Relaxed structures: ZnTe

In ZnTe, one Zn atom in 12 was replaced by Zr or Nb. All runs used one cell of 24 atoms, in which the atoms and the lattice relaxed.

Zr substituting for Zn in ZnTe (P6422), 1 in 12, spin-polarized, relaxed in r2SCAN (our DFT code):
{"group": "C222", "cell": {"a": 8.547, "b": 15.101, "c": 9.879}, "sites": [["Te", "2c", 0, 0.5, 0.5], ["Te", "2d", 0, 0, 0.5], ["Te", "4k", 0.25, 0.25, 0.4949], ["Te", "8l", 0.1277, 0.1329, 0.8247], ["Te", "8l", 0.1287, 0.377, 0.1648], ["Zn", "2b", 0, 0.5, 0], ["Zn", "4k", 0.25, 0.25, 0.0025], ["Zn", "8l", 0.1197, 0.3726, 0.662], ["Zn", "8l", 0.1255, 0.124, 0.3363], ["Zr", "2a", 0, 0, 0]]}

Zr substituting for Zn in ZnTe (P6422), 1 in 12, spin-polarized, relaxed in PBEsol (our DFT code) (doubtful):
{"group": "C222", "cell": {"a": 8.438, "b": 14.88, "c": 9.814}, "sites": [["Te", "2c", 0, 0.5, 0.5], ["Te", "2d", 0, 0, 0.5], ["Te", "4k", 0.25, 0.25, 0.493], ["Te", "8l", 0.1293, 0.1309, 0.8252], ["Te", "8l", 0.1294, 0.3774, 0.1639], ["Zn", "2b", 0, 0.5, 0], ["Zn", "4k", 0.25, 0.25, 0.0026], ["Zn", "8l", 0.1165, 0.3709, 0.6604], ["Zn", "8l", 0.1259, 0.1225, 0.3353], ["Zr", "2a", 0, 0, 0]]}

Zr substituting for Zn in ZnTe (P6422), 1 in 12, spin-polarized, relaxed in vdW-DF2 (VASP):
{"group": "C222", "cell": {"a": 8.986, "b": 15.69, "c": 10.391}, "sites": [["Te", "2c", 0, 0.5, 0.5], ["Te", "2d", 0, 0, 0.5], ["Te", "4k", 0.25, 0.25, 0.4983], ["Te", "8l", 0.125, 0.1284, 0.8283], ["Te", "8l", 0.1274, 0.3766, 0.1656], ["Zn", "2b", 0, 0.5, 0], ["Zn", "4k", 0.25, 0.25, 0.002], ["Zn", "8l", 0.1184, 0.373, 0.6632], ["Zn", "8l", 0.1284, 0.1233, 0.3374], ["Zr", "2a", 0, 0, 0]]}

Zr substituting for Zn in ZnTe (P6422), 1 in 12, spin-polarized, relaxed in HSE06 (our DFT code):
{"group": "C222", "cell": {"a": 8.555, "b": 15.15, "c": 9.865}, "sites": [["Te", "2c", 0, 0.5, 0.5], ["Te", "2d", 0, 0, 0.5], ["Te", "4k", 0.25, 0.25, 0.4942], ["Te", "8l", 0.1286, 0.1328, 0.8249], ["Te", "8l", 0.1295, 0.3772, 0.1647], ["Zn", "2b", 0, 0.5, 0], ["Zn", "4k", 0.25, 0.25, 0.0013], ["Zn", "8l", 0.12, 0.3724, 0.6626], ["Zn", "8l", 0.1239, 0.1245, 0.3359], ["Zr", "2a", 0, 0, 0]]}

Nb substituting for Zn in ZnTe (P6422), 1 in 12, spin-polarized, relaxed in r2SCAN (our DFT code):
24
Lattice="8.4476 0 0 -4.2238 7.5072 -0.1464 0 -0.1902 9.8284" pbc="T T T"
Zn 0.941 1.85 -0.032
Zn 3.18 5.834 0.005
Te 3.126 2.096 1.463
Te 7.312 1.826 1.637
Te 0.847 5.631 1.596
Te -3.101 5.761 1.641
Zn 4.258 3.81 3.155
Nb 3.079 -0.059 3.291
Zn 6.323 -0.059 3.291
Zn 0.034 3.58 3.28
Te 1.123 1.629 4.794
Te 5.071 1.758 4.839
Te 3.088 5.564 4.798
Te -1.098 5.293 4.972
Zn 7.404 1.556 6.431
Zn 1.016 5.386 6.53
Zn 5.165 5.539 6.468
Zn 3.008 1.85 6.636
Te -0.056 3.477 8.117
Te 4.168 3.722 8.147
Te 2.081 -0.154 8.205
Te 6.256 -0.154 8.205
Zn -1.216 5.35 9.628
Zn 5.239 1.813 9.734

Nb substituting for Zn in ZnTe (P6422), 1 in 12, spin-polarized, relaxed in PBEsol (our DFT code):
24
Lattice="8.3406 0 0 -4.1703 7.4253 -0.1604 0 -0.2091 9.689" pbc="T T T"
Zn 0.9 1.795 -0.023
Zn 3.138 5.832 0.067
Te 3.084 2.064 1.441
Te 0.805 5.547 1.54
Te 7.19 1.812 1.626
Te -3.017 5.747 1.649
Zn 4.256 3.77 3.09
Nb 3.128 -0.065 3.244
Zn 6.209 -0.065 3.244
Zn 0.086 3.525 3.238
Te 1.153 1.548 4.679
Te 3.02 5.483 4.702
Te 4.975 1.747 4.788
Te -1.086 5.23 4.887
Zn 7.308 1.462 6.261
Zn 5.07 5.5 6.351
Zn 0.999 5.296 6.454
Zn 2.937 1.87 6.583
Te -0.064 3.364 7.953
Te 2.074 -0.17 8.089
Te 6.187 -0.17 8.089
Te 4.106 3.722 8.065
Zn -1.233 5.215 9.434
Zn 5.17 1.789 9.563

Nb substituting for Zn in ZnTe (P6422), 1 in 12, spin-polarized, relaxed in vdW-DF2 (VASP):
24
Lattice="8.8715 0 0 -4.4358 7.826 -0.1474 0 -0.19 10.3227" pbc="T T T"
Zn 3.36 6.068 -0.03
Te 3.27 2.15 1.56
Te 7.696 1.919 1.713
Te 0.847 5.947 1.733
Te -3.24 6.016 1.739
Zn 4.484 3.954 3.325
Zn 0.049 3.754 3.44
Nb 3.171 -0.059 3.456
Zn 6.763 -0.059 3.456
Te 1.196 1.693 5.026
Te 5.283 1.762 5.032
Te 3.261 5.79 5.052
Te -1.166 5.559 5.205
Zn 7.796 1.641 6.796
Zn 1.028 5.679 6.829
Zn 5.42 5.791 6.807
Zn 3.139 1.964 6.967
Te -0.031 3.661 8.533
Te 2.18 -0.154 8.618
Te 6.56 -0.154 8.618
Te 4.405 3.858 8.555
Zn -1.297 5.555 10.121
Zn 0.984 1.728 10.281
Zn 5.464 1.84 10.259

Nb substituting for Zn in ZnTe (P6422), 1 in 12, spin-polarized, relaxed in HSE06 (our DFT code):
24
Lattice="8.471 0 0 -4.2355 7.5323 -0.1512 0 -0.1972 9.8209" pbc="T T T"
Zn 0.945 1.857 -0.033
Zn 3.189 5.867 0.015
Te 3.132 2.097 1.469
Te 7.331 1.831 1.633
Te 0.842 5.654 1.601
Te -3.106 5.784 1.647
Zn 4.278 3.82 3.149
Nb 3.085 -0.061 3.288
Zn 6.372 -0.061 3.288
Zn 0.043 3.59 3.276
Te 1.13 1.626 4.779
Te 5.078 1.756 4.824
Te 3.095 5.579 4.793
Te -1.103 5.313 4.956
Zn 7.425 1.543 6.411
Zn 1.012 5.397 6.522
Zn 5.181 5.553 6.458
Zn 3.012 1.856 6.631
Te -0.065 3.476 8.102
Te 4.171 3.736 8.145
Te 2.09 -0.16 8.199
Te 6.273 -0.16 8.199
Zn -1.224 5.357 9.615
Zn 5.248 1.815 9.725
